Relaxed structures: CaAuAgIn

In CaAuAgIn, every Au atom was replaced by Cu, Zn or Cd. Each began in the structure of CaAuAgIn, and the atoms and the lattice relaxed within its symmetry.

CaAuAgIn (F-43m), relaxed in MS1 (VASP):
{"group": "F-43m", "cell": {"a": 6.978}, "sites": [["Ag", "4c", 0.25, 0.25, 0.25], ["Au", "4d", 0.25, 0.25, 0.75], ["Ca", "4a", 0, 0, 0], ["In", "4b", 0, 0, 0.5]]}

CaAuAgIn (F-43m), relaxed in r2SCAN+SOC (our DFT code):
{"group": "F-43m", "cell": {"a": 6.967}, "sites": [["Ag", "4c", 0.25, 0.25, 0.25], ["Au", "4d", 0.25, 0.25, 0.75], ["Ca", "4a", 0, 0, 0], ["In", "4b", 0, 0, 0.5]]}

CaAuAgIn (F-43m), relaxed in HSE06 (our DFT code):
{"group": "F-43m", "cell": {"a": 7.033}, "sites": [["Ag", "4c", 0.25, 0.25, 0.25], ["Au", "4d", 0.25, 0.25, 0.75], ["Ca", "4a", 0, 0, 0], ["In", "4b", 0, 0, 0.5]]}

CaCuAgIn (F-43m), unstable to distortion according to a learned potential, relaxed in PBEsol (our DFT code):
{"group": "F-43m", "cell": {"a": 6.768}, "sites": [["Ag", "4c", 0.25, 0.25, 0.25], ["Ca", "4a", 0, 0, 0], ["Cu", "4d", 0.25, 0.25, 0.75], ["In", "4b", 0, 0, 0.5]]}

CaCuAgIn (F-43m), unstable to distortion according to a learned potential, relaxed in MS1 (VASP):
{"group": "F-43m", "cell": {"a": 6.847}, "sites": [["Ag", "4c", 0.25, 0.25, 0.25], ["Ca", "4a", 0, 0, 0], ["Cu", "4d", 0.25, 0.25, 0.75], ["In", "4b", 0, 0, 0.5]]}

CaCuAgIn (F-43m), unstable to distortion according to a learned potential, relaxed in r2SCAN+SOC (our DFT code):
{"group": "F-43m", "cell": {"a": 6.833}, "sites": [["Ag", "4c", 0.25, 0.25, 0.25], ["Ca", "4a", 0, 0, 0], ["Cu", "4d", 0.25, 0.25, 0.75], ["In", "4b", 0, 0, 0.5]]}

CaCuAgIn (F-43m), unstable to distortion according to a learned potential, relaxed in HSE06 (our DFT code):
{"group": "F-43m", "cell": {"a": 6.909}, "sites": [["Ag", "4c", 0.25, 0.25, 0.25], ["Ca", "4a", 0, 0, 0], ["Cu", "4d", 0.25, 0.25, 0.75], ["In", "4b", 0, 0, 0.5]]}

CaZnAgIn (F-43m), unstable to distortion according to a learned potential, relaxed in PBEsol (our DFT code):
{"group": "F-43m", "cell": {"a": 6.868}, "sites": [["Ag", "4c", 0.25, 0.25, 0.25], ["Ca", "4a", 0, 0, 0], ["In", "4b", 0, 0, 0.5], ["Zn", "4d", 0.25, 0.25, 0.75]]}

CaZnAgIn (F-43m), unstable to distortion according to a learned potential, relaxed in MS1 (VASP):
{"group": "F-43m", "cell": {"a": 6.961}, "sites": [["Ag", "4c", 0.25, 0.25, 0.25], ["Ca", "4a", 0, 0, 0], ["In", "4b", 0, 0, 0.5], ["Zn", "4d", 0.25, 0.25, 0.75]]}

CaZnAgIn (F-43m), unstable to distortion according to a learned potential, relaxed in r2SCAN+SOC (our DFT code):
{"group": "F-43m", "cell": {"a": 6.935}, "sites": [["Ag", "4c", 0.25, 0.25, 0.25], ["Ca", "4a", 0, 0, 0], ["In", "4b", 0, 0, 0.5], ["Zn", "4d", 0.25, 0.25, 0.75]]}

CaZnAgIn (F-43m), unstable to distortion according to a learned potential, relaxed in HSE06 (our DFT code):
{"group": "F-43m", "cell": {"a": 6.992}, "sites": [["Ag", "4c", 0.25, 0.25, 0.25], ["Ca", "4a", 0, 0, 0], ["In", "4b", 0, 0, 0.5], ["Zn", "4d", 0.25, 0.25, 0.75]]}

CaCdAgIn (F-43m), unstable to distortion according to a learned potential, relaxed in PBEsol (our DFT code):
{"group": "F-43m", "cell": {"a": 7.039}, "sites": [["Ag", "4c", 0.25, 0.25, 0.25], ["Ca", "4a", 0, 0, 0], ["Cd", "4d", 0.25, 0.25, 0.75], ["In", "4b", 0, 0, 0.5]]}

CaCdAgIn (F-43m), unstable to distortion according to a learned potential, relaxed in MS1 (VASP):
{"group": "F-43m", "cell": {"a": 7.131}, "sites": [["Ag", "4c", 0.25, 0.25, 0.25], ["Ca", "4a", 0, 0, 0], ["Cd", "4d", 0.25, 0.25, 0.75], ["In", "4b", 0, 0, 0.5]]}

CaCdAgIn (F-43m), unstable to distortion according to a learned potential, relaxed in r2SCAN+SOC (our DFT code):
{"group": "F-43m", "cell": {"a": 7.113}, "sites": [["Ag", "4c", 0.25, 0.25, 0.25], ["Ca", "4a", 0, 0, 0], ["Cd", "4d", 0.25, 0.25, 0.75], ["In", "4b", 0, 0, 0.5]]}

CaCdAgIn (F-43m), unstable to distortion according to a learned potential, relaxed in HSE06 (our DFT code):
{"group": "F-43m", "cell": {"a": 7.164}, "sites": [["Ag", "4c", 0.25, 0.25, 0.25], ["Ca", "4a", 0, 0, 0], ["Cd", "4d", 0.25, 0.25, 0.75], ["In", "4b", 0, 0, 0.5]]}

CaZnAgIn (F-43m), held on the lattice of CaAuAgIn, relaxed in r2SCAN (our DFT code):
{"group": "F-43m", "cell": {"a": 6.982}, "sites": [["Ag", "4c", 0.25, 0.25, 0.25], ["Ca", "4a", 0, 0, 0], ["In", "4b", 0, 0, 0.5], ["Zn", "4d", 0.25, 0.25, 0.75]]}

CaZnAgIn (F-43m), held on the lattice of CaAuAgIn, relaxed in PBEsol (our DFT code):
{"group": "F-43m", "cell": {"a": 6.909}, "sites": [["Ag", "4c", 0.25, 0.25, 0.25], ["Ca", "4a", 0, 0, 0], ["In", "4b", 0, 0, 0.5], ["Zn", "4d", 0.25, 0.25, 0.75]]}

CaZnAgIn (F-43m), held on the lattice of CaAuAgIn, relaxed in MS1 (VASP):
{"group": "F-43m", "cell": {"a": 6.978}, "sites": [["Ag", "4c", 0.25, 0.25, 0.25], ["Ca", "4a", 0, 0, 0], ["In", "4b", 0, 0, 0.5], ["Zn", "4d", 0.25, 0.25, 0.75]]}

CaZnAgIn (F-43m), held on the lattice of CaAuAgIn, relaxed in r2SCAN+SOC (our DFT code):
{"group": "F-43m", "cell": {"a": 6.967}, "sites": [["Ag", "4c", 0.25, 0.25, 0.25], ["Ca", "4a", 0, 0, 0], ["In", "4b", 0, 0, 0.5], ["Zn", "4d", 0.25, 0.25, 0.75]]}

CaZnAgIn (F-43m), held on the lattice of CaAuAgIn, relaxed in HSE06 (our DFT code):
{"group": "F-43m", "cell": {"a": 7.033}, "sites": [["Ag", "4c", 0.25, 0.25, 0.25], ["Ca", "4a", 0, 0, 0], ["In", "4b", 0, 0, 0.5], ["Zn", "4d", 0.25, 0.25, 0.75]]}
